Relaxed structures: SiO2

In SiO2, one O atom in 18 was replaced by N or F. All runs used one cell of 27 atoms, in which the atoms and the lattice relaxed.

N substituting for O in SiO2 (P3221), 1 in 18, spin-polarized, relaxed in PBEsol (Quantum ESPRESSO):
27
Lattice="4.9685 0.0083 5.431 -2.4917 4.254 5.4445 -2.5247 -4.2944 5.4615" pbc="T T T"
Si -1.21 -2.002 2.756
N 0.354 1.618 3.92
Si -1.201 1.958 4.537
O -1.824 0.612 5.188
O 3.29 0.611 5.158
O 1.401 -1.166 5.706
O -1.049 3.103 5.685
Si 2.334 0.004 6.325
Si -2.701 -0.026 6.391
O -1.097 -3.115 6.956
O 1.383 1.15 6.963
O -1.695 -0.616 7.522
O 3.269 -0.602 7.514
Si 1.299 2.256 8.148
Si -1.172 -2.018 8.16
O 0.283 -1.733 8.83
O -2.227 2.492 8.83
O 2.759 2.501 8.808
O 0.265 1.743 9.289
O 2.75 -2.473 9.365
Si 1.275 -2.271 10.005
Si -1.187 1.983 9.966
O -1.694 0.582 10.611
O 1.321 -1.184 11.211
Si -2.64 -0.026 11.782
O 1.314 1.11 12.487
O -1.724 -0.631 12.976

F substituting for O in SiO2 (P3221), 1 in 18, spin-polarized, relaxed in r2SCAN (VASP) (doubtful: the result may have an error that comes from the set-up or the analysis):
27
Lattice="4.9381 0.0486 5.4679 -2.6421 4.2047 5.6638 -2.7283 -4.2557 5.6653" pbc="T T T"
Si -1.366 -1.99 3.031
F -0.454 0.919 4.63
Si -1.623 1.957 4.907
O 3.443 0.759 5.297
O 1.67 -1.146 5.528
O -2.632 1.246 5.921
Si 2.454 -0.005 6.333
O -0.864 -2.899 6.888
Si -3.174 0.069 6.882
O 1.406 1.033 6.998
O 3.299 -0.689 7.523
O -1.914 -0.611 7.643
Si -1.302 -2.023 8.191
Si 1.184 2.117 8.175
O 2.569 2.326 8.988
O 0.006 -1.706 9.114
O 0.038 1.616 9.195
O -2.489 2.37 9.194
O 2.536 -1.965 9.736
Si -1.256 1.901 10.113
Si 1.033 -2.046 10.317
O -1.631 0.535 10.89
O -3.743 -0.963 11.205
O 0.918 -0.967 11.515
Si -2.718 0.026 11.966
O -1.996 -0.74 13.185
O 0.77 0.844 13.394

F substituting for O in SiO2 (P3221), 1 in 18, spin-polarized, relaxed in PBEsol (Quantum ESPRESSO) (doubtful: the result may have an error that comes from the set-up or the analysis):
27
Lattice="4.9594 0.0508 5.4868 -2.6535 4.2384 5.6847 -2.7348 -4.2765 5.6787" pbc="T T T"
Si -1.374 -2.026 3.025
F -0.397 1.011 4.606
Si -1.616 1.994 4.91
O 3.432 0.751 5.322
O 1.623 -1.14 5.563
O -2.607 1.23 5.915
Si 2.436 -0.005 6.368
O -0.864 -2.901 6.91
Si -3.155 0.061 6.892
O 1.389 1.04 7.045
O 3.291 -0.702 7.554
O -1.894 -0.602 7.679
Si -1.296 -2.031 8.231
Si 1.183 2.146 8.214
O 2.586 2.373 9.008
O 0.03 -1.703 9.141
O -2.5 2.399 9.205
O 0.044 1.658 9.258
O 2.562 -2.034 9.768
Si -1.277 1.933 10.155
Si 1.049 -2.075 10.35
O -1.643 0.547 10.919
O -3.79 -0.929 11.251
O 0.952 -0.986 11.553
Si -2.736 0.045 12.007
O -2.004 -0.73 13.223
O 0.785 0.847 13.407
